Relaxed structures from a DFT study of interstitial Co in ZnTe (F-43m)

They can include metastable forms and reference structures, such as a clean host or a free molecule. Learned potentials proposed many of the starting structures, and made any amorphous part.

A periodic cell (CoTe27Zn27, charge +3, atomic moments summing to 3.4 μB), relaxed in r2SCAN+rVV10:
55
Lattice="9.1221 0 -9.1221 0 9.1221 -9.1221 9.1221 9.1221 0" pbc="T T T"
Te 10.673 10.657 -16.702
Te 13.691 13.661 -16.723
Te 16.709 16.7 -16.716
Zn 9.118 6.098 -15.175
Zn 12.147 9.121 -15.163
Zn 15.203 12.166 -15.199
Te 10.631 7.583 -13.669
Te 13.683 10.629 -13.681
Te 10.624 13.674 -13.679
Te 16.721 13.663 -13.688
Te 13.706 16.734 -13.695
Te 7.611 10.661 -13.635
Zn 9.141 3.07 -12.168
Zn 6.174 6.092 -12.152
Zn 12.151 6.095 -12.151
Zn 9.134 9.118 -12.154
Zn 15.173 9.112 -12.154
Co 12.134 15.289 -12.176
Zn 12.148 12.081 -12.147
Te 16.7 10.656 -10.679
Te 10.637 4.556 -10.641
Te 7.603 7.614 -10.621
Te 13.669 7.584 -10.638
Te 4.565 10.637 -10.625
Te 10.618 10.623 -10.617
Te 7.578 13.66 -10.609
Te 13.658 13.693 -10.636
Te 10.61 16.729 -10.597
Zn 12.166 3.072 -9.138
Zn 9.143 6.105 -9.14
Zn 15.175 6.092 -9.123
Zn 6.07 9.144 -9.101
Zn 12.155 9.113 -9.133
Zn 9.104 12.169 -9.098
Zn 8.987 0.165 -8.985
Zn 6.152 2.996 -9.041
Zn 3.023 6.094 -8.996
Te 7.587 4.607 -7.603
Te 4.558 7.612 -7.57
Te 10.628 7.608 -7.599
Te 7.591 10.626 -7.59
Te 13.632 10.66 -7.612
Te 10.609 13.664 -7.574
Zn 6.201 0.171 -6.197
Zn 9.034 3.004 -6.159
Zn 12.176 6.1 -6.162
Zn 9.109 9.142 -6.07
Zn 3.023 3.072 -6.05
Zn 6.053 6.102 -6.045
Te 7.587 7.605 -4.555
Te 10.629 10.634 -4.562
Te 4.545 4.558 -4.547
Zn 3.032 0.075 -3.026
Zn 6.051 3.073 -3.022
Zn 9.017 6.096 -3.002

A periodic cell (CoTe27Zn27, charge +3, atomic moments summing to 2 μB), relaxed in r2SCAN+rVV10:
55
Lattice="9.1221 0 -9.1221 0 9.1221 -9.1221 9.1221 9.1221 0" pbc="T T T"
Te 10.63 10.634 -16.742
Te 13.687 13.673 -16.716
Te 16.724 16.723 -16.724
Zn 12.13 9.136 -15.241
Te 10.643 7.596 -13.683
Te 7.603 10.645 -13.682
Te 13.681 10.63 -13.683
Te 10.658 13.668 -13.683
Te 16.719 13.674 -13.687
Te 13.685 16.75 -13.684
Co 13.653 13.4 -13.648
Zn 6.086 6.134 -12.172
Zn 12.171 6.104 -12.17
Zn 9.099 9.12 -12.188
Zn 9.134 3.041 -12.142
Zn 15.242 9.135 -12.128
Zn 12.058 12.111 -12.06
Te 13.678 13.669 -10.661
Te 10.646 4.563 -10.648
Te 7.602 7.583 -10.64
Te 13.682 7.595 -10.644
Te 4.564 10.645 -10.644
Te 10.6 10.575 -10.602
Te 16.741 10.634 -10.631
Te 7.603 13.677 -10.644
Te 10.644 16.723 -10.646
Zn 6.108 3.041 -9.12
Zn 12.143 3.044 -9.13
Zn 3.019 6.121 -9.118
Zn 9.124 6.087 -9.123
Zn 15.231 6.122 -9.133
Zn 6.058 9.125 -9.143
Zn 12.189 9.121 -9.098
Zn 9.115 12.205 -9.114
Zn 9.124 18.24 -9.123
Te 7.599 4.561 -7.601
Te 4.563 7.594 -7.603
Te 10.639 7.582 -7.604
Te 7.625 10.585 -7.628
Te 13.681 10.645 -7.605
Te 10.643 13.676 -7.606
Zn 6.17 12.139 -6.164
Zn 6.108 0.041 -6.106
Zn 9.119 3.041 -6.107
Zn 3.045 3.069 -6.081
Zn 0.016 6.122 -6.11
Zn 6.078 6.102 -6.077
Zn 12.171 6.138 -6.083
Zn 9.143 9.126 -6.059
Te 4.562 4.556 -4.562
Te 7.601 7.595 -4.564
Te 10.643 10.644 -4.566
Zn 3.019 0.039 -3.019
Zn 6.081 3.071 -3.043
Zn 9.117 6.12 -3.018

A periodic cell (CoTe27Zn27, charge +1, atomic moments summing to 2 μB), relaxed in r2SCAN+rVV10:
55
Lattice="9.1221 0 -9.1221 0 9.1221 -9.1221 9.1221 9.1221 0" pbc="T T T"
Te 10.637 10.632 -16.73
Te 13.681 13.674 -16.732
Te 16.726 16.721 -16.727
Te 10.642 7.594 -13.679
Te 7.602 10.639 -13.679
Te 13.682 10.63 -13.684
Te 10.646 13.676 -13.686
Co 13.671 13.705 -13.66
Te 16.721 13.675 -13.683
Te 13.683 16.729 -13.685
Zn 9.123 9.123 -12.177
Zn 6.114 6.123 -12.132
Zn 12.128 12.125 -12.123
Te 10.642 4.561 -10.646
Te 7.613 7.604 -10.631
Te 13.677 7.594 -10.646
Te 4.567 10.639 -10.645
Te 10.63 10.619 -10.63
Te 16.728 10.634 -10.64
Te 7.601 13.672 -10.646
Te 13.684 13.677 -10.64
Te 10.64 16.721 -10.641
Zn 6.106 3.022 -9.108
Zn 3.02 6.105 -9.108
Zn 9.124 6.07 -9.121
Zn 6.069 9.125 -9.121
Zn 12.179 9.122 -9.12
Zn 9.122 12.178 -9.122
Te 7.602 4.561 -7.602
Te 4.566 7.594 -7.602
Te 10.632 7.603 -7.613
Te 7.613 10.622 -7.614
Te 13.677 10.639 -7.602
Te 10.643 13.672 -7.601
Zn 6.108 0.022 -6.106
Zn 3.046 3.049 -6.077
Zn 9.114 3.023 -6.103
Zn 0.012 6.104 -6.101
Zn 6.079 6.08 -6.077
Zn 12.139 6.12 -6.116
Zn 3.02 9.111 -6.103
Zn 9.124 9.123 -6.068
Zn 6.114 12.131 -6.117
Te 4.561 4.556 -4.562
Te 7.601 7.593 -4.567
Te 10.642 10.639 -4.568
Zn 3.018 0.021 -3.017
Zn 0.013 3.023 -3.02
Zn 6.079 3.049 -3.046
Zn 3.046 6.08 -3.046
Zn 9.113 6.103 -3.021
Zn 6.104 9.111 -3.02
Zn 0 0 -0.001
Zn 3.018 3.021 -0.017
Zn 6.104 6.105 -0.015

A periodic cell (CoTe27Zn27, charge -1), relaxed in r2SCAN+rVV10:
55
Lattice="9.1221 0 -9.1221 0 9.1221 -9.1221 9.1221 9.1221 0" pbc="T T T"
Te 10.695 10.585 -16.765
Te 13.718 13.657 -16.802
Te 16.775 16.658 -16.776
Zn 9.16 12.091 -15.263
Zn 15.275 18.189 -15.263
Zn 12.223 15.164 -15.248
Zn 14.258 13.07 -14.259
Te 10.671 7.553 -13.721
Te 13.674 10.548 -13.671
Te 7.636 10.588 -13.711
Te 16.811 13.631 -13.746
Te 10.598 13.694 -13.734
Te 13.689 16.744 -13.691
Co 12.874 14.401 -12.856
Zn 9.162 9.08 -12.171
Zn 6.118 12.135 -12.187
Zn 12.193 12.133 -12.177
Zn 15.255 15.138 -12.246
Te 10.665 4.525 -10.672
Te 7.6 7.568 -10.689
Te 13.717 7.55 -10.676
Te 4.615 10.61 -10.652
Te 10.664 10.623 -10.664
Te 16.768 10.577 -10.699
Te 7.659 13.632 -10.675
Te 10.688 16.687 -10.687
Te 13.749 13.688 -10.586
Zn 9.147 6.087 -9.162
Zn 12.174 9.08 -9.162
Zn 3.077 12.139 -9.159
Zn 15.274 12.074 -9.15
Zn 6.126 15.151 -9.18
Zn 9.169 18.203 -9.164
Zn 3.082 6.085 -9.115
Zn 6.232 9.173 -9.094
Zn 9.099 12.049 -9.096
Te 10.682 13.63 -7.664
Te 7.641 4.517 -7.643
Te 4.63 7.595 -7.641
Te 10.669 7.574 -7.617
Te 13.713 10.578 -7.633
Te 7.518 10.764 -7.516
Zn 9.089 9.171 -6.229
Zn 6.117 6.051 -6.118
Zn 3.087 9.067 -6.11
Zn 12.19 12.13 -6.119
Zn 9.186 15.149 -6.132
Te 4.597 4.515 -4.601
Te 7.639 7.591 -4.63
Te 10.654 10.602 -4.619
Zn 3.061 0.036 -3.059
Zn 3.07 6.039 -3.075
Zn 9.114 6.087 -3.074
Zn 6.111 9.062 -3.086
Zn 9.164 12.13 -3.082

A periodic cell (CoTe27Zn27, charge -1, atomic moments summing to 1.7 μB), relaxed in r2SCAN+rVV10:
55
Lattice="9.1221 0 -9.1221 0 9.1221 -9.1221 9.1221 9.1221 0" pbc="T T T"
Te 10.702 10.62 -16.751
Te 13.81 13.595 -16.847
Te 16.771 16.679 -16.77
Zn 12.361 15.09 -15.26
Zn 14.22 13.096 -14.227
Te 16.852 13.559 -13.841
Te 10.662 7.551 -13.716
Te 13.719 10.502 -13.715
Te 7.657 10.62 -13.7
Te 13.708 16.862 -13.718
Te 10.558 13.669 -13.621
Co 12.862 14.46 -12.86
Zn 15.253 15.047 -12.388
Zn 9.131 9.047 -12.166
Zn 12.23 12.02 -12.212
Zn 6.11 12.145 -12.178
Te 10.665 4.522 -10.675
Te 7.563 7.489 -10.734
Te 13.711 7.552 -10.667
Te 10.647 10.566 -10.654
Te 16.752 10.618 -10.703
Te 7.647 13.634 -10.66
Te 10.66 16.728 -10.656
Te 4.62 10.603 -10.648
Te 13.626 13.656 -10.544
Zn 9.161 6.1 -9.173
Zn 3.093 12.157 -9.169
Zn 6.127 15.17 -9.186
Zn 6.158 3.004 -9.142
Zn 3.032 6.113 -9.063
Zn 6.243 9.13 -9.133
Zn 12.169 9.056 -9.136
Zn 9.11 12.041 -9.102
Te 13.703 10.614 -7.656
Te 7.636 4.557 -7.632
Te 10.708 7.509 -7.585
Te 4.621 7.606 -7.641
Te 7.551 10.69 -7.55
Te 10.666 13.632 -7.648
Zn 6.183 0.032 -6.176
Zn 9.13 9.14 -6.229
Zn 9.155 3.009 -6.146
Zn 6.101 6.082 -6.099
Zn 3.068 9.062 -6.104
Zn 12.186 12.141 -6.108
Zn 9.187 15.163 -6.128
Te 4.593 4.525 -4.593
Te 7.64 7.603 -4.615
Te 10.658 10.599 -4.615
Zn 3.066 6.049 -3.069
Zn 6.106 9.06 -3.065
Zn 9.171 12.149 -3.098
Zn 3.049 0.062 -3.04
Zn 9.066 6.116 -3.024
Zn 0.021 0.017 -0.018

A periodic cell (CoTe27Zn27, charge -3), relaxed in r2SCAN+rVV10:
55
Lattice="9.1221 0 -9.1221 0 9.1221 -9.1221 9.1221 9.1221 0" pbc="T T T"
Te 13.919 13.541 -16.942
Te 10.686 10.684 -16.711
Te 16.738 16.74 -16.743
Zn 12.506 14.88 -15.186
Zn 15.172 18.211 -15.172
Zn 9.207 12.239 -15.134
Zn 14.281 13.025 -14.278
Te 16.94 13.513 -13.925
Te 10.661 7.588 -13.719
Te 13.722 10.466 -13.708
Te 7.632 10.622 -13.704
Te 10.539 13.824 -13.575
Te 13.637 16.8 -13.629
Co 12.939 14.268 -12.928
Zn 15.198 14.874 -12.489
Zn 6.102 12.135 -12.171
Zn 12.261 12.111 -12.249
Zn 9.107 9.07 -12.136
Te 7.558 7.416 -10.803
Te 10.676 4.521 -10.673
Te 13.709 7.593 -10.666
Te 10.672 10.616 -10.684
Te 16.72 10.679 -10.683
Te 7.631 13.65 -10.658
Te 4.61 10.582 -10.649
Te 10.617 16.757 -10.623
Te 13.578 13.812 -10.525
Zn 6.253 9.059 -9.193
Zn 3.11 12.153 -9.168
Zn 15.145 12.23 -9.204
Zn 9.132 0.07 -9.121
Zn 9.147 6.117 -9.146
Zn 12.129 9.079 -9.111
Zn 9.112 12.052 -9.121
Zn 3.001 6.144 -9.033
Te 7.622 4.53 -7.623
Te 10.799 7.423 -7.563
Te 4.608 7.628 -7.63
Te 7.607 10.591 -7.604
Te 13.702 10.62 -7.638
Te 10.648 13.649 -7.641
Zn 9.197 9.058 -6.25
Zn 0.07 6.089 -6.147
Zn 6.11 6.088 -6.117
Zn 3.077 9.097 -6.116
Zn 12.167 12.138 -6.113
Te 4.582 4.537 -4.592
Te 7.624 7.624 -4.616
Te 10.656 10.581 -4.613
Zn 3.062 6.075 -3.065
Zn 6.127 9.086 -3.07
Zn 9.182 12.147 -3.107
Zn 3.039 0.041 -3.038
Zn 9.028 6.143 -3.008
Zn 6.146 6.097 -0.084

A periodic cell (CoTe27Zn27, charge -2, atomic moments summing to 0.9 μB), relaxed in r2SCAN+rVV10:
55
Lattice="9.1221 0 -9.1221 0 9.1221 -9.1221 9.1221 9.1221 0" pbc="T T T"
Te 13.836 13.587 -16.873
Te 16.764 16.689 -16.765
Te 10.698 10.628 -16.745
Zn 9.16 12.131 -15.227
Zn 12.382 15.011 -15.197
Zn 15.243 18.211 -15.241
Zn 14.209 13.114 -14.224
Te 16.87 13.554 -13.863
Te 10.667 7.569 -13.717
Te 13.703 10.518 -13.693
Te 7.636 10.597 -13.706
Te 10.519 13.728 -13.672
Te 13.672 16.823 -13.669
Co 12.845 14.405 -12.844
Zn 15.2 14.982 -12.398
Zn 6.115 12.137 -12.177
Zn 12.228 12.139 -12.216
Zn 9.135 9.068 -12.149
Te 7.572 7.468 -10.765
Te 10.668 4.523 -10.675
Te 13.712 7.573 -10.672
Te 10.667 10.616 -10.674
Te 16.75 10.625 -10.699
Te 7.651 13.642 -10.668
Te 10.657 16.723 -10.655
Te 4.621 10.599 -10.643
Te 13.678 13.721 -10.513
Zn 9.154 6.107 -9.158
Zn 6.258 9.101 -9.155
Zn 15.236 12.123 -9.153
Zn 3.101 12.16 -9.164
Zn 3.052 6.117 -9.064
Zn 12.147 9.073 -9.14
Zn 9.111 12.044 -9.106
Te 10.671 13.641 -7.653
Te 7.636 4.527 -7.636
Te 10.747 7.483 -7.581
Te 4.623 7.617 -7.63
Te 13.705 10.593 -7.639
Te 7.568 10.66 -7.566
Zn 9.155 9.106 -6.248
Zn 6.117 6.074 -6.116
Zn 3.087 9.087 -6.096
Zn 12.183 12.136 -6.115
Zn 9.196 15.171 -6.128
Te 4.596 4.526 -4.598
Te 7.63 7.613 -4.622
Te 10.654 10.594 -4.619
Zn 3.07 6.059 -3.071
Zn 6.105 9.081 -3.083
Zn 9.169 12.155 -3.107
Zn 3.051 0.063 -3.042
Zn 9.065 6.119 -3.046
Zn 6.129 6.057 -0.078
Zn 0.026 0.017 -0.021

A periodic cell (CoTe27Zn27, atomic moments summing to 1.2 μB), relaxed in r2SCAN+rVV10:
55
Lattice="9.1221 0 -9.1221 0 9.1221 -9.1221 9.1221 9.1221 0" pbc="T T T"
Te 10.695 10.59 -16.767
Te 13.711 13.654 -16.813
Te 16.779 16.665 -16.779
Zn 14.328 12.99 -14.335
Te 10.667 7.54 -13.719
Te 13.669 10.527 -13.669
Te 7.655 10.615 -13.702
Te 10.615 13.635 -13.683
Te 16.812 13.634 -13.733
Te 13.737 16.81 -13.744
Co 12.915 14.438 -12.911
Zn 15.306 15.185 -12.258
Zn 9.148 9.053 -12.187
Zn 6.112 12.148 -12.18
Zn 12.148 11.999 -12.139
Te 10.671 4.521 -10.681
Te 13.716 7.542 -10.673
Te 7.601 7.572 -10.659
Te 4.618 10.606 -10.656
Te 16.771 10.587 -10.698
Te 7.654 13.631 -10.667
Te 10.687 16.703 -10.68
Te 10.607 10.561 -10.611
Te 13.686 13.623 -10.609
Zn 9.165 6.072 -9.176
Zn 3.071 12.129 -9.175
Zn 6.133 15.163 -9.176
Zn 9.164 18.218 -9.158
Zn 6.192 2.968 -9.134
Zn 3.056 6.089 -9.104
Zn 12.188 9.056 -9.149
Zn 6.213 9.177 -9.079
Zn 9.072 12.057 -9.068
Te 13.703 10.613 -7.657
Te 10.671 13.63 -7.656
Te 7.637 4.553 -7.635
Te 4.617 7.587 -7.642
Te 10.64 7.58 -7.615
Te 7.498 10.752 -7.497
Zn 6.211 0.036 -6.207
Zn 9.14 2.975 -6.179
Zn 12.243 6.09 -6.187
Zn 9.08 9.183 -6.204
Zn 6.1 6.072 -6.095
Zn 3.064 9.057 -6.117
Zn 12.187 12.145 -6.11
Zn 9.179 15.159 -6.135
Te 4.596 4.516 -4.596
Te 7.645 7.586 -4.614
Te 10.664 10.601 -4.617
Zn 3.062 0.04 -3.054
Zn 3.077 6.039 -3.077
Zn 6.12 9.057 -3.063
Zn 9.175 12.123 -3.077
Zn 9.108 6.093 -3.045

A periodic cell (CoTe27Zn27, atomic moments summing to 2.5 μB), relaxed in r2SCAN+rVV10:
55
Lattice="9.1221 0 -9.1221 0 9.1221 -9.1221 9.1221 9.1221 0" pbc="T T T"
Te 13.702 13.678 -16.772
Te 10.64 10.641 -16.728
Te 16.728 16.721 -16.727
Zn 15.198 12.166 -15.204
Zn 12.188 15.186 -15.191
Te 10.643 7.599 -13.681
Te 7.603 10.637 -13.679
Te 13.684 10.604 -13.684
Te 10.612 13.676 -13.664
Te 16.764 13.675 -13.706
Te 13.681 16.771 -13.688
Co 13.666 13.694 -13.649
Zn 12.164 6.085 -12.163
Zn 9.116 9.118 -12.161
Zn 15.186 15.185 -12.184
Zn 12.156 12.143 -12.149
Te 7.584 7.579 -10.661
Te 10.639 4.56 -10.643
Te 13.68 7.6 -10.646
Te 4.568 10.637 -10.643
Te 10.63 10.621 -10.631
Te 16.727 10.642 -10.643
Te 7.602 13.675 -10.643
Te 13.661 13.674 -10.6
Te 10.64 16.72 -10.643
Zn 9.123 0.005 -9.123
Zn 6.09 3.034 -9.11
Zn 3.022 6.1 -9.097
Zn 9.123 6.093 -9.124
Zn 6.089 9.123 -9.127
Zn 12.161 9.118 -9.114
Zn 9.121 12.163 -9.12
Te 7.605 4.56 -7.604
Te 4.566 7.602 -7.602
Te 10.654 7.582 -7.589
Te 7.606 10.634 -7.607
Te 13.677 10.637 -7.604
Te 10.643 13.673 -7.604
Zn 6.1 0.026 -6.1
Zn 3.044 3.048 -6.079
Zn 9.117 3.037 -6.085
Zn 0.026 6.097 -6.099
Zn 6.083 6.086 -6.081
Zn 3.029 9.113 -6.093
Zn 9.127 9.124 -6.088
Te 4.561 4.559 -4.562
Te 7.602 7.6 -4.566
Te 10.642 10.636 -4.568
Zn 3.026 0.026 -3.026
Zn 0.012 3.036 -3.039
Zn 6.082 3.048 -3.043
Zn 9.102 6.096 -3.026
Zn 6.096 9.111 -3.029
Zn 3.035 3.035 -0.014
Zn 6.103 6.102 -0.027

A periodic cell (CoTe27Zn27, charge +2, atomic moments summing to 2.7 μB), relaxed in r2SCAN+rVV10:
55
Lattice="9.1221 0 -9.1221 0 9.1221 -9.1221 9.1221 9.1221 0" pbc="T T T"
Te 10.671 10.644 -16.705
Te 13.678 13.667 -16.722
Te 16.709 16.681 -16.712
Zn 9.131 6.083 -15.167
Zn 12.155 9.112 -15.162
Zn 15.2 12.166 -15.2
Te 10.636 7.592 -13.668
Te 13.681 10.645 -13.683
Te 10.619 13.67 -13.69
Te 16.714 13.672 -13.681
Te 13.699 16.738 -13.719
Te 7.615 10.657 -13.634
Zn 9.13 3.063 -12.157
Zn 6.147 6.1 -12.153
Zn 12.153 6.085 -12.153
Zn 15.167 9.114 -12.153
Co 12.149 15.295 -12.169
Zn 9.139 9.11 -12.147
Zn 12.158 12.101 -12.144
Te 16.693 10.655 -10.668
Te 10.638 4.555 -10.642
Te 7.596 7.616 -10.623
Te 13.666 7.593 -10.639
Te 4.563 10.633 -10.628
Te 10.622 10.643 -10.622
Te 7.588 13.673 -10.62
Te 13.676 13.679 -10.612
Te 10.61 16.734 -10.589
Zn 12.159 3.061 -9.138
Zn 9.137 6.095 -9.142
Zn 15.168 6.084 -9.133
Zn 6.08 9.137 -9.1
Zn 12.15 9.111 -9.137
Zn 9.108 12.169 -9.104
Zn 8.98 0.156 -8.985
Zn 6.146 3.012 -9.032
Zn 3.02 6.104 -9
Te 7.594 4.612 -7.592
Te 4.566 7.617 -7.573
Te 10.611 7.62 -7.606
Te 7.594 10.645 -7.594
Te 13.637 10.652 -7.61
Te 10.621 13.661 -7.575
Zn 6.207 0.168 -6.199
Zn 9.043 3.002 -6.159
Zn 12.153 6.106 -6.169
Zn 9.1 9.138 -6.074
Zn 3.03 3.06 -6.043
Zn 6.054 6.097 -6.042
Te 7.586 7.613 -4.553
Te 10.625 10.63 -4.555
Te 4.548 4.559 -4.545
Zn 3.032 0.067 -3.027
Zn 6.056 3.068 -3.023
Zn 9.037 6.097 -3.023

A periodic cell (CoTe27Zn27, charge +2, atomic moments summing to 2.7 μB), relaxed in r2SCAN+rVV10:
55
Lattice="9.1221 0 -9.1221 0 9.1221 -9.1221 9.1221 9.1221 0" pbc="T T T"
Te 10.641 10.662 -16.759
Te 16.71 16.725 -16.754
Te 13.691 13.679 -16.742
Zn 6.116 9.144 -15.205
Zn 9.129 12.16 -15.205
Te 10.675 7.592 -13.662
Te 13.717 10.543 -13.692
Te 7.625 10.639 -13.689
Te 10.66 13.687 -13.713
Te 16.827 13.666 -13.676
Te 13.71 16.714 -13.703
Co 14.519 12.856 -12.858
Zn 6.146 6.21 -12.153
Zn 3.083 9.132 -12.168
Zn 9.144 9.148 -12.184
Zn 6.109 12.162 -12.171
Zn 12.081 12.168 -12.162
Zn 9.134 15.192 -12.17
Te 4.592 10.633 -10.659
Te 7.628 13.666 -10.661
Te 10.647 16.733 -10.684
Te 10.68 4.566 -10.641
Te 7.664 7.615 -10.618
Te 13.705 7.586 -10.639
Te 10.673 10.624 -10.634
Te 16.755 10.634 -10.636
Te 13.726 13.687 -10.568
Zn 3.075 12.154 -9.153
Zn 6.112 15.18 -9.15
Zn 6.158 3.01 -9.055
Zn 9.173 6.079 -9.11
Zn 2.957 6.213 -9.054
Zn 0.025 9.11 -9.122
Zn 6.097 9.145 -9.139
Zn 12.218 9.129 -9.115
Zn 9.143 12.185 -9.145
Te 7.637 4.574 -7.595
Te 4.613 7.599 -7.596
Te 10.671 7.616 -7.614
Te 7.653 10.619 -7.615
Te 13.707 10.641 -7.592
Te 10.67 13.656 -7.604
Zn 0.089 6.207 -6.191
Zn 2.958 9.081 -6.187
Zn 6.127 12.162 -6.199
Zn 3.088 3.051 -6.063
Zn 6.108 6.068 -6.06
Zn 12.181 6.103 -6.105
Zn 9.162 9.12 -6.066
Te 4.593 4.552 -4.557
Te 7.634 7.588 -4.572
Te 10.685 10.629 -4.571
Zn 0.099 2.991 -2.992
Zn 3.09 6.069 -3.042
Zn 6.161 9.06 -2.991

A periodic cell (CoTe27Zn27, charge +2, atomic moments summing to 2.7 μB), relaxed in r2SCAN+rVV10:
55
Lattice="9.1221 0 -9.1221 0 9.1221 -9.1221 9.1221 9.1221 0" pbc="T T T"
Te 10.776 10.667 -16.711
Te 13.731 13.681 -16.713
Te 16.761 16.606 -16.748
Co 8.548 9.708 -15.847
Te 10.667 7.611 -13.712
Te 13.747 10.658 -13.678
Te 16.76 13.661 -13.687
Te 13.719 16.695 -13.678
Te 7.649 10.64 -13.619
Te 10.718 13.705 -13.649
Zn 6.144 6.079 -12.164
Zn 12.226 12.163 -12.151
Zn 9.203 9.095 -12.092
Te 10.641 4.578 -10.694
Te 13.691 7.626 -10.692
Te 4.603 10.613 -10.656
Te 16.749 10.64 -10.653
Te 7.667 13.672 -10.657
Te 13.719 13.7 -10.654
Te 10.702 16.715 -10.652
Te 7.64 7.588 -10.637
Te 10.697 10.652 -10.638
Zn 6.108 3.064 -9.148
Zn 3.093 6.089 -9.115
Zn 9.165 6.09 -9.119
Zn 6.149 9.132 -9.114
Zn 12.184 9.115 -9.123
Zn 9.167 12.155 -9.113
Te 7.633 4.551 -7.614
Te 4.616 7.6 -7.622
Te 10.673 7.594 -7.614
Te 7.654 10.635 -7.612
Te 13.73 10.63 -7.638
Te 10.705 13.659 -7.622
Zn 0.085 6.003 -6.056
Zn 6.132 6.104 -6.094
Zn 12.187 6.105 -6.107
Zn 9.162 9.121 -6.097
Zn 15.153 9.113 -6.083
Zn 6.15 12.148 -6.099
Zn 12.196 12.131 -6.099
Zn 9.18 3.178 -6.049
Zn 3.167 9.097 -6.045
Te 4.569 4.575 -4.622
Te 7.646 7.597 -4.581
Te 10.675 10.625 -4.584
Zn 3.068 0.022 -3.07
Zn 3.072 6.09 -3.07
Zn 9.151 6.117 -3.054
Zn 6.141 9.116 -3.069
Zn 9.161 12.138 -3.07
Zn 5.993 3.181 -2.984
Zn 0.083 0.038 -0.092
Zn 3.166 3.194 -0.15
Zn 6.008 6.032 -0.14

A periodic cell (CoTe27Zn27, charge +1, atomic moments summing to 2 μB), relaxed in r2SCAN+rVV10:
55
Lattice="9.1221 0 -9.1221 0 9.1221 -9.1221 9.1221 9.1221 0" pbc="T T T"
Te 10.63 10.609 -16.724
Te 13.683 13.682 -16.709
Te 16.716 16.702 -16.716
Zn 9.096 12.148 -15.19
Zn 15.296 12.252 -15.126
Te 10.63 7.57 -13.657
Te 7.584 10.608 -13.681
Te 13.677 10.621 -13.707
Te 10.619 13.654 -13.69
Te 13.678 16.707 -13.676
Te 16.763 13.707 -13.622
Zn 9.109 9.124 -12.151
Zn 12.135 12.164 -12.172
Zn 9.112 15.182 -12.169
Zn 6.054 6.091 -12.134
Te 16.707 10.619 -10.65
Te 7.591 13.662 -10.654
Te 10.633 4.554 -10.628
Te 7.601 7.58 -10.627
Te 13.675 7.59 -10.64
Te 4.54 10.62 -10.633
Te 10.637 10.621 -10.644
Te 13.676 13.647 -10.649
Te 10.623 16.688 -10.645
Zn 9.123 12.173 -9.15
Zn 12.133 3.054 -9.121
Zn 9.11 6.069 -9.088
Zn 6.077 9.08 -9.136
Zn 12.158 9.117 -9.121
Zn 15.186 12.134 -9.122
Zn 12.133 15.165 -9.145
Te 7.584 4.521 -7.608
Te 4.545 7.558 -7.6
Te 10.638 7.59 -7.604
Te 7.596 10.626 -7.597
Te 13.67 10.616 -7.6
Te 10.629 13.654 -7.596
Co 4.703 10.796 -7.467
Zn 6.08 6.034 -6.068
Zn 0.009 6.084 -6.091
Zn 2.996 9.058 -6.064
Zn 9.114 9.079 -6.051
Zn 15.188 9.109 -6.086
Zn 12.152 12.138 -6.085
Zn 12.124 6.089 -6.045
Te 4.539 4.525 -4.559
Te 7.587 7.557 -4.566
Te 10.627 10.62 -4.559
Zn 0.016 3.01 -3.011
Zn 6.082 3.035 -3.046
Zn 3.054 6.063 -3.026
Zn 6.092 9.085 -3.05
Zn 12.125 9.087 -3.044
Zn 6.101 6.085 -0.027
Zn 9.097 9.087 -0.024

A periodic cell (CoTe27Zn27, atomic moments summing to 1.1 μB), relaxed in r2SCAN+rVV10:
55
Lattice="9.1221 0 -9.1221 0 9.1221 -9.1221 9.1221 9.1221 0" pbc="T T T"
Te 10.63 10.637 -16.727
Te 13.659 13.673 -16.731
Te 16.701 16.718 -16.711
Zn 12.142 9.141 -15.191
Zn 9.12 12.149 -15.199
Zn 15.196 12.179 -15.203
Zn 18.229 15.207 -15.194
Te 10.621 7.613 -13.686
Te 7.594 10.633 -13.687
Te 13.672 10.646 -13.682
Te 10.625 13.68 -13.684
Te 16.72 13.676 -13.666
Te 13.646 16.744 -13.66
Zn 9.127 3.05 -12.157
Zn 12.17 6.136 -12.173
Zn 9.102 9.125 -12.152
Zn 12.148 12.171 -12.165
Zn 15.18 15.209 -12.165
Zn 15.186 9.142 -12.15
Zn 9.119 15.203 -12.149
Te 10.641 4.65 -10.646
Te 7.581 7.587 -10.639
Te 13.679 7.616 -10.628
Te 10.627 10.637 -10.643
Te 16.716 10.639 -10.64
Te 4.633 10.667 -10.637
Te 7.599 13.688 -10.629
Te 13.662 13.68 -10.642
Te 10.622 16.718 -10.633
Zn 12.145 3.054 -9.132
Zn 9.045 6.077 -9.062
Zn 15.188 6.083 -9.113
Zn 6.071 9.075 -9.071
Zn 12.134 9.124 -9.118
Zn 18.224 9.122 -9.111
Zn 15.178 12.15 -9.139
Zn 9.108 12.154 -9.119
Zn 12.134 15.198 -9.126
Te 7.559 4.525 -7.581
Te 4.521 7.583 -7.585
Te 10.622 7.584 -7.6
Te 7.584 10.632 -7.596
Te 13.669 10.632 -7.613
Te 10.616 13.685 -7.607
Zn 6.054 6.078 -6.07
Zn 12.157 6.089 -6.071
Zn 9.065 9.073 -6.082
Zn 15.178 9.129 -6.073
Zn 12.169 12.187 -6.118
Te 4.532 4.556 -4.553
Te 10.627 10.659 -4.647
Te 7.569 7.582 -4.538
Zn 6.109 3.071 -3.061
Zn 3.015 0.029 -3.014
Co 2.27 2.294 -2.288
